Relaxed structures: Mo6GaAl

In Mo6GaAl, every Mo atom was replaced by Cr or W. Each began in the structure of Mo6GaAl, and the atoms and the lattice relaxed within its symmetry.

Cr6GaAl (Pm-3), held on the lattice of Mo6GaAl, relaxed in PBEsol (GPAW) (doubtful):
{"group": "Pm-3", "cell": {"a": 4.918}, "sites": [["Al", "1a", 0, 0, 0], ["Cr", "6g", 0, 0.2153, 0.5], ["Ga", "1b", 0.5, 0.5, 0.5]]}
